RbCuAg2TeSe (Cm)

This crystal was built from CsCu3SSe (P3m1) by replacing Cs by Rb, then replacing S by Te, then replacing 66.7% of the Cu by Ag in an ordered pattern.

The geometry is from HSE06 (our DFT code, 420 eV cutoff) under symmetry constraints. Values from r2SCAN (our DFT code), the machine-learned potential MACE-MPA-0 and PBEsol (VASP) follow a separate relaxation.

Computing times, on virtual CPUs of a shared Intel Xeon server
Method | k-points | One run
HSE06 (our DFT code) | 4×4×3 | 2.7 min on 2 CPUs
PBEsol (VASP) | 5×5×4 | not given
r2SCAN (our DFT code) | 5×5×4 | 3 min on 1 CPU
MACE-MPA-0 | n/a | under 1 s on 1 CPU
One run is the wall time to compute the 6-atom cell from scratch, at fixed geometry with those k-points, plus any analysis of its bands, orbitals and charges, which differs between methods. Semilocal runs correct the energies, forces and stresses of HSE06 (our DFT code) for a coarse k-mesh, and a single run's time leaves them out.

Spin-orbit coupling is left out of the properties listed below, though the crystal holds Te.

The crystal is monoclinic (Cm). Its primitive cell in JSON:
{"lattice_angstrom": [[5.7542, -0.1568, -0.067], [-3.0129, 5.2184, 0.0], [-0.0943, -0.0545, 6.9662]], "species": ["Te", "Ag", "Ag", "Cu", "Se", "Rb"], "fractional": [[0.6931, 0.3466, 0.226], [0.4968, 0.4998, 0.5049], [0.4968, 0.9971, 0.5049], [0.002, 0.501, 0.5108], [0.3116, 0.6558, 0.7636], [0.9996, 0.9998, 0.9701]]}

Property | HSE06 | r2SCAN | MACE-MPA-0 | PBEsol
Band gap (eV) | 2.47 | 1.62 | n/a | 1.23
Formation energy (eV/atom) | −0.508 | −0.450 | −0.392 | −0.310
Volume per atom (Å³) | 34.31 | 32.43 | 33.57 | 30.83
Bulk modulus (GPa) | n/a | n/a | 12 | n/a
Harmonic-mean electron mass (m_e) | n/a | 0.461 | n/a | n/a
Harmonic-mean hole mass (m_e) | n/a | 0.55 | n/a | n/a

In HSE06 the gap is indirect.

At 0 K, HSE06 finds no imaginary vibration at the zone centre. Its HSE06 energy of mixing from RbCu3TeSe and RbAg3TeSe in the P3m1 structure is −4 meV/atom.